Crystal record: MgCd2HgS4 (I-42m)

The starting structure is a calculated one from the Alexandria database (agm004872506).

Our DFT code relaxed the cell in r2SCAN, with our DFT code's soft PAW datasets, plane waves to 500 eV, Gaussian smearing of 0.02 eV. That geometry also served for the hybrid HSE06 (our DFT code) and the hybrid B3LYP+SOC (our DFT code). A copy was also relaxed with PBEsol (our DFT code).

Computing times, on virtual CPUs of a shared Intel Xeon server
Method | k-points | One run
r2SCAN (our DFT code) | 6×6×6 | 3 min on 1 CPU
PBEsol (our DFT code) | 6×6×6 | 90 s on 1 CPU
mBEEF (VASP) | 6×6×6 | not given
r2SCAN+D4 (VASP) | 6×6×6 | not given
HSE06 (our DFT code) | 4×4×4 | 2.9 min on 2 CPUs
B3LYP+SOC (our DFT code) | 4×4×4 | 13 min on 6 CPUs
One run is the wall time to compute the 8-atom cell from scratch, at fixed geometry with those k-points, plus any analysis of its bands, orbitals and charges, which differs between methods.

The formation energy's elemental references include the S8 molecule. B3LYP is a global hybrid with parameters that were fitted to molecules.

Property | Method and value
Band gap (eV) | r2SCAN gives 1.61, HSE06 gives 2.18, PBEsol gives 1.12, B3LYP+SOC gives 2.43
Formation energy (eV/atom) | r2SCAN gives −0.883, PBEsol gives −0.725
Volume per atom (Å³) | r2SCAN gives 24.80, PBEsol gives 24.27
Mean static permittivity | r2SCAN gives 10.3
Bulk modulus (GPa) | PBEsol gives 60
Harmonic-mean electron mass (m_e) | r2SCAN gives 0.181, PBEsol gives 0.139
Harmonic-mean hole mass (m_e) | r2SCAN gives 0.51, PBEsol gives 0.40
Mean electronic permittivity | r2SCAN gives 5.50
Shear modulus (GPa) | PBEsol gives 17
Debye temperature from elasticity (K) | PBEsol gives 216
Highest TO phonon at Γ (cm⁻¹) | r2SCAN gives 345, PBEsol gives 342

In r2SCAN the gap is direct; the valence edge is mainly S p; the conduction edge is mainly Cd s, S s and Hg s.

At 0 K, r2SCAN finds no imaginary vibration at the zone centre.

The crystal is tetragonal, I-42m (No. 121), with a = 5.826 Å, c = 11.692 Å. Its sites are Mg 2a (0, 0, 0); S 8i (0.259, 0.259, 0.3772); Cd 4d (0, 1/2, 1/4); Hg 2b (0, 0, 1/2). Mg has 4 S at 2.45 Å; Cd has 4 S at 2.54 Å; Hg has 4 S at 2.57 Å.